Relaxed structures: Pd5Cu2Sb

In Pd5Cu2Sb, one Cu atom in 8 was replaced by Mn, Ni or Zn. All runs used one cell of 32 atoms, in which the atoms and the lattice relaxed.

Pd5Cu2Sb (Fmmm), relaxed in r2SCAN:
{"group": "Fmmm", "cell": {"a": 9.223, "b": 9.23, "c": 11.341}, "sites": [["Cu", "8g", 0.1356, 0, 0], ["Cu", "8h", 0, 0.1359, 0.5], ["Pd", "8e", 0.25, 0.25, 0], ["Pd", "16m", 0, 0.1557, 0.1529], ["Pd", "16n", 0.1556, 0, 0.3472], ["Sb", "8f", 0.25, 0.25, 0.25]]}

Pd5Cu2Sb (Fmmm), relaxed in PBEsol:
{"group": "Fmmm", "cell": {"a": 9.177, "b": 9.191, "c": 11.196}, "sites": [["Cu", "8g", 0.1364, 0, 0], ["Cu", "8h", 0, 0.1365, 0.5], ["Pd", "8e", 0.25, 0.25, 0], ["Pd", "16m", 0, 0.1546, 0.1535], ["Pd", "16n", 0.1546, 0, 0.3465], ["Sb", "8f", 0.25, 0.25, 0.25]]}

Pd5Cu2Sb (Fmmm), relaxed in HSE06:
{"group": "Fmmm", "cell": {"a": 9.241, "b": 9.245, "c": 11.342}, "sites": [["Cu", "8g", 0.1363, 0, 0.5], ["Cu", "8h", 0, 0.136, 0], ["Pd", "8e", 0.25, 0.25, 0], ["Pd", "16m", 0, 0.1561, 0.3456], ["Pd", "16n", 0.1564, 0, 0.1545], ["Sb", "8f", 0.25, 0.25, 0.25]]}

Mn substituting for Cu in Pd5Cu2Sb (Fmmm), 1 in 8, spin-polarized, relaxed in r2SCAN:
{"group": "Cmm2", "cell": {"a": 9.267, "b": 11.336, "c": 9.266}, "sites": [["Cu", "2a", 0, 0, 0.6124], ["Cu", "2a", 0, 0, 0.8833], ["Cu", "2b", 0, 0.5, 0.3856], ["Cu", "4d", 0.1345, 0.5, 0.7537], ["Cu", "4d", 0.1353, 0, 0.2532], ["Mn", "2b", 0, 0.5, 0.1051], ["Pd", "4d", 0.2457, 0, 0.0014], ["Pd", "4d", 0.2489, 0.5, 0.5021], ["Pd", "4e", 0, 0.1526, 0.0953], ["Pd", "4e", 0, 0.1545, 0.4062], ["Pd", "4e", 0, 0.3408, 0.899], ["Pd", "4e", 0, 0.349, 0.5927], ["Pd", "8f", 0.1566, 0.3469, 0.2507], ["Pd", "8f", 0.1568, 0.1516, 0.7495], ["Sb", "4c", 0.25, 0.25, 0.0001], ["Sb", "4c", 0.25, 0.25, 0.5028]]}

Mn substituting for Cu in Pd5Cu2Sb (Fmmm), 1 in 8, spin-polarized, relaxed in PBEsol:
{"group": "Cmm2", "cell": {"a": 9.21, "b": 11.197, "c": 9.215}, "sites": [["Cu", "2a", 0, 0, 0.6131], ["Cu", "2a", 0, 0, 0.8858], ["Cu", "2b", 0, 0.5, 0.3875], ["Cu", "4d", 0.1358, 0.5, 0.7509], ["Cu", "4d", 0.1361, 0, 0.2508], ["Mn", "2b", 0, 0.5, 0.1091], ["Pd", "4d", 0.2486, 0, 0.0004], ["Pd", "4d", 0.25, 0, 0.5006], ["Pd", "4e", 0, 0.154, 0.4048], ["Pd", "4e", 0, 0.1541, 0.0956], ["Pd", "4e", 0, 0.3435, 0.9003], ["Pd", "4e", 0, 0.3469, 0.5944], ["Pd", "8f", 0.155, 0.3462, 0.2508], ["Pd", "8f", 0.1551, 0.1526, 0.7502], ["Sb", "4c", 0.25, 0.25, 0.5027], ["Sb", "4c", 0.25, 0.25, 0.9999]]}

Ni substituting for Cu in Pd5Cu2Sb (Fmmm), 1 in 8, spin-polarized, relaxed in r2SCAN:
{"group": "Cmm2", "cell": {"a": 9.199, "b": 11.412, "c": 9.207}, "sites": [["Cu", "2a", 0, 0, 0.6146], ["Cu", "2a", 0, 0, 0.8858], ["Cu", "2b", 0, 0.5, 0.3871], ["Cu", "4d", 0.1354, 0.5, 0.7492], ["Cu", "4d", 0.1359, 0, 0.2491], ["Ni", "2b", 0, 0.5, 0.1154], ["Pd", "4d", 0.2473, 0.5, 0.0002], ["Pd", "4d", 0.2496, 0, 0.4994], ["Pd", "4e", 0, 0.1522, 0.0935], ["Pd", "4e", 0, 0.1526, 0.4055], ["Pd", "4e", 0, 0.3462, 0.5952], ["Pd", "4e", 0, 0.3477, 0.9071], ["Pd", "8f", 0.1555, 0.3471, 0.2495], ["Pd", "8f", 0.156, 0.1525, 0.7503], ["Sb", "4c", 0.25, 0.25, 0.5004], ["Sb", "4c", 0.25, 0.25, 0.9994]]}

Ni substituting for Cu in Pd5Cu2Sb (Fmmm), 1 in 8, spin-polarized, relaxed in PBEsol:
{"group": "Cmm2", "cell": {"a": 9.169, "b": 11.2, "c": 9.186}, "sites": [["Cu", "2a", 0, 0, 0.6144], ["Cu", "2a", 0, 0, 0.8881], ["Cu", "2b", 0, 0.5, 0.3881], ["Cu", "4d", 0.1364, 0, 0.2478], ["Cu", "4d", 0.1374, 0.5, 0.7479], ["Ni", "2b", 0, 0.5, 0.1201], ["Pd", "4d", 0.2466, 0.5, 0.0002], ["Pd", "4d", 0.2488, 0, 0.4985], ["Pd", "4e", 0, 0.1529, 0.404], ["Pd", "4e", 0, 0.1544, 0.0943], ["Pd", "4e", 0, 0.3454, 0.5963], ["Pd", "4e", 0, 0.3501, 0.9066], ["Pd", "8f", 0.1542, 0.1537, 0.7506], ["Pd", "8f", 0.1545, 0.3464, 0.2493], ["Sb", "4c", 0.25, 0.25, 0.5002], ["Sb", "4c", 0.25, 0.25, 0.9991]]}

Zn substituting for Cu in Pd5Cu2Sb (Fmmm), 1 in 8, relaxed in r2SCAN:
{"group": "Cmm2", "cell": {"a": 9.242, "b": 11.372, "c": 9.216}, "sites": [["Cu", "2a", 0, 0, 0.6132], ["Cu", "2a", 0, 0, 0.8849], ["Cu", "2b", 0, 0.5, 0.3893], ["Cu", "4d", 0.1347, 0, 0.2506], ["Cu", "4d", 0.1354, 0.5, 0.7495], ["Pd", "4d", 0.2494, 0, 0.4999], ["Pd", "4d", 0.2498, 0.5, 0.0003], ["Pd", "4e", 0, 0.1523, 0.0933], ["Pd", "4e", 0, 0.1542, 0.4049], ["Pd", "4e", 0, 0.3464, 0.5953], ["Pd", "4e", 0, 0.3479, 0.9073], ["Pd", "8f", 0.1557, 0.1525, 0.7502], ["Pd", "8f", 0.1563, 0.3476, 0.249], ["Sb", "4c", 0.25, 0.25, 0.5008], ["Sb", "4c", 0.25, 0.25, 0.999], ["Zn", "2b", 0, 0.5, 0.1139]]}

Zn substituting for Cu in Pd5Cu2Sb (Fmmm), 1 in 8, relaxed in PBEsol:
{"group": "Cmm2", "cell": {"a": 9.203, "b": 11.218, "c": 9.175}, "sites": [["Cu", "2a", 0, 0, 0.6126], ["Cu", "2a", 0, 0, 0.8858], ["Cu", "2b", 0, 0.5, 0.3896], ["Cu", "4d", 0.1355, 0, 0.2506], ["Cu", "4d", 0.136, 0.5, 0.7497], ["Pd", "4d", 0.2495, 0, 0.5], ["Pd", "4d", 0.2499, 0, 0.0002], ["Pd", "4e", 0, 0.153, 0.0947], ["Pd", "4e", 0, 0.1547, 0.4041], ["Pd", "4e", 0, 0.3458, 0.5961], ["Pd", "4e", 0, 0.3466, 0.9055], ["Pd", "8f", 0.1546, 0.1531, 0.7501], ["Pd", "8f", 0.1551, 0.3468, 0.2493], ["Sb", "4c", 0.25, 0.25, 0.5009], ["Sb", "4c", 0.25, 0.25, 0.9992], ["Zn", "2b", 0, 0.5, 0.1127]]}

Zn substituting for Cu in Pd5Cu2Sb (Fmmm), 1 in 8, relaxed in HSE06:
{"group": "Cmm2", "cell": {"a": 9.251, "b": 11.362, "c": 9.247}, "sites": [["Cu", "2a", 0, 0, 0.6133], ["Cu", "2a", 0, 0, 0.8856], ["Cu", "2b", 0, 0.5, 0.3898], ["Cu", "4d", 0.1351, 0, 0.2503], ["Cu", "4d", 0.1361, 0.5, 0.7492], ["Pd", "4d", 0.2491, 0.5, 0.0004], ["Pd", "4d", 0.2492, 0, 0.4998], ["Pd", "4e", 0, 0.154, 0.0928], ["Pd", "4e", 0, 0.1556, 0.4054], ["Pd", "4e", 0, 0.3447, 0.5949], ["Pd", "4e", 0, 0.3469, 0.908], ["Pd", "8f", 0.1563, 0.1542, 0.7504], ["Pd", "8f", 0.1568, 0.3462, 0.2486], ["Sb", "4c", 0.25, 0.25, 0.5009], ["Sb", "4c", 0.25, 0.25, 0.9989], ["Zn", "2b", 0, 0.5, 0.1139]]}
